Relaxed structures from a DFT study of F on Se's site in As2Se3 (P21/c)

They can include metastable forms and reference structures, such as a clean host or a free molecule. Learned potentials proposed many of the starting structures, and made any amorphous part.

A periodic cell (As24FSe35, net moment 1 μB), relaxed in DD-RSH-CAM:
60
Lattice="0 9.9959 0 0.1042 0 12.0943 12.9675 0 0.0064" pbc="T T T"
As 3.744 6.74 0.144
As 8.119 6.74 0.145
As 12.441 6.723 0.203
Se 0.101 8.783 1.203
Se 4.38 8.784 1.178
Se 8.747 8.799 1.154
Se 1.874 2.036 1.501
Se 6.244 2.04 1.497
Se 10.555 2.116 1.529
Se 6.565 5.947 1.83
Se 2.239 5.926 1.867
Se 10.88 5.926 1.875
As 5.97 8.044 2.832
As 10.282 8.034 2.843
As 1.66 8.024 2.875
As 4.836 3.029 3.208
As 0.505 3.068 3.22
As 9.203 3.193 3.246
Se 4.249 0.931 4.21
Se 12.83 0.982 4.217
Se 8.642 1.065 4.205
Se 0.248 7.042 4.59
Se 4.61 7.041 4.568
Se 8.871 7.09 4.572
Se 2.088 3.796 4.876
Se 6.37 3.816 4.883
Se 10.744 3.932 4.951
As 2.724 1.749 5.908
As 7.086 1.788 5.909
As 11.347 1.841 5.935
As 10.183 8.478 6.024
As 1.64 8.206 6.21
As 5.982 8.236 6.193
Se 2.342 6.164 7.216
Se 6.634 6.187 7.215
Se 4.116 2.925 7.529
Se 8.442 2.978 7.547
Se 12.785 2.956 7.554
F 11.31 6.34 7.871
Se 0.083 8.934 7.911
Se 4.46 9.039 7.902
Se 8.807 9.053 7.871
As 8.238 6.915 8.842
As 3.877 6.935 8.895
As 12.568 6.839 8.97
As 2.746 1.926 9.262
As 7.077 1.946 9.267
As 11.394 1.952 9.261
Se 2.164 4.023 10.267
Se 6.465 4.038 10.261
Se 10.792 4.047 10.257
Se 2.47 7.932 10.608
Se 6.86 7.893 10.578
Se 11.203 7.907 10.645
Se 4.317 1.175 10.924
Se 8.643 1.2 10.936
Se 12.942 1.182 10.937
As 0.62 3.223 11.959
As 4.956 3.213 11.968
As 9.279 3.252 11.968

A periodic cell (As24FSe35, charge -1), relaxed in DD-RSH-CAM:
60
Lattice="0 9.9959 0 0.1042 0 12.0943 12.9675 0 0.0064" pbc="T T T"
As 3.791 6.794 0.13
As 8.056 6.756 0.141
As 12.407 6.785 0.067
Se 0.088 8.799 1.173
Se 8.688 8.763 1.219
Se 4.468 8.776 1.25
Se 6.227 2.03 1.498
Se 1.89 2.074 1.49
Se 10.568 2.075 1.518
Se 10.892 5.919 1.735
Se 2.257 5.936 1.811
Se 6.5 5.855 1.768
As 1.673 8.032 2.806
As 6.077 7.923 2.88
As 10.182 7.897 2.946
As 4.854 3.03 3.23
As 0.516 3.085 3.219
As 9.19 3.115 3.246
Se 4.228 0.932 4.21
Se 8.658 0.971 4.212
Se 12.907 0.979 4.204
Se 8.802 6.816 4.462
Se 4.643 6.976 4.597
Se 0.325 7.062 4.572
Se 2.095 3.819 4.885
Se 6.423 3.76 4.899
Se 10.721 3.854 4.947
As 7.101 1.708 5.903
As 2.723 1.765 5.916
As 11.401 1.784 5.925
As 6.051 8.14 6.198
As 1.734 8.245 6.169
As 10.608 7.465 6.8
F 9.879 5.915 7.177
Se 6.551 6.118 7.32
Se 2.34 6.219 7.253
Se 4.129 2.922 7.54
Se 12.771 3.008 7.531
Se 8.443 2.896 7.551
Se 0.215 9.159 7.82
Se 8.963 8.807 7.949
Se 4.518 9.056 7.867
As 12.268 7.099 8.697
As 3.889 6.995 8.918
As 8.1 6.837 9.015
As 2.733 1.942 9.265
As 7.09 1.893 9.288
As 11.409 1.976 9.25
Se 6.466 3.994 10.262
Se 2.168 4.053 10.253
Se 10.81 4.066 10.26
Se 2.503 8.004 10.631
Se 6.753 7.97 10.646
Se 11.104 8.009 10.576
Se 4.273 1.165 10.947
Se 12.956 1.21 10.93
Se 8.674 1.18 10.952
As 0.628 3.261 11.95
As 4.941 3.208 11.972
As 9.306 3.244 11.972
